Relaxed structures: HfZr3Mo2Si4

The Zr and Hf atoms of HfZr3Mo2Si4 were arranged in different patterns on the sites that they share. All patterns used one cell of 20 atoms with 8 of these sites, and the atoms and the lattice relaxed.

HfZr3Mo2Si4 (Imma), relaxed in PBEsol:
{"group": "Imma", "cell": {"a": 7.501, "b": 9.421, "c": 9.414}, "sites": [["Hf", "4e", 0, 0.25, 0.4242], ["Mo", "8f", 0.2467, 0, 0.5], ["Si", "8g", 0.25, 0.1224, 0.25], ["Si", "8i", 0.2491, 0.25, 0.6216], ["Zr", "4e", 0, 0.25, 0.0751], ["Zr", "8h", 0, 0.0752, 0.7505]]}

HfZr3Mo2Si4 (Immm), relaxed in PBEsol:
{"group": "Immm", "cell": {"a": 7.5, "b": 9.414, "c": 9.422}, "sites": [["Hf", "4g", 0, 0.1745, 0], ["Mo", "8k", 0.25, 0.25, 0.25], ["Si", "8m", 0.2491, 0, 0.1276], ["Si", "8n", 0.2493, 0.3716, 0], ["Zr", "4h", 0, 0.3254, 0.5], ["Zr", "4i", 0, 0, 0.3253], ["Zr", "4j", 0, 0.5, 0.1749]]}

HfZr3Mo2Si4 (Cm), relaxed in PBEsol:
{"group": "Cm", "cell": {"a": 13.319, "b": 7.5, "c": 9.418, "beta": 135.0}, "sites": [["Hf", "2a", 0.0761, 0.5, 0.3248], ["Hf", "2a", 0.2506, 0, 0.1744], ["Mo", "4b", 0.0003, 0.2534, 0.4989], ["Mo", "4b", 0.0011, 0.25, 0.0007], ["Si", "4b", 0.1229, 0.2496, 0.8724], ["Si", "4b", 0.2503, 0.2506, 0.6272], ["Si", "4b", 0.2503, 0.2497, 0.3713], ["Si", "4b", 0.3789, 0.2487, 0.1283], ["Zr", "2a", 0.0756, 0, 0.3249], ["Zr", "2a", 0.2505, 0, 0.8249], ["Zr", "2a", 0.251, 0.5, 0.8259], ["Zr", "2a", 0.2511, 0.5, 0.1751], ["Zr", "2a", 0.4251, 0, 0.6743], ["Zr", "2a", 0.4253, 0.5, 0.6741]]}
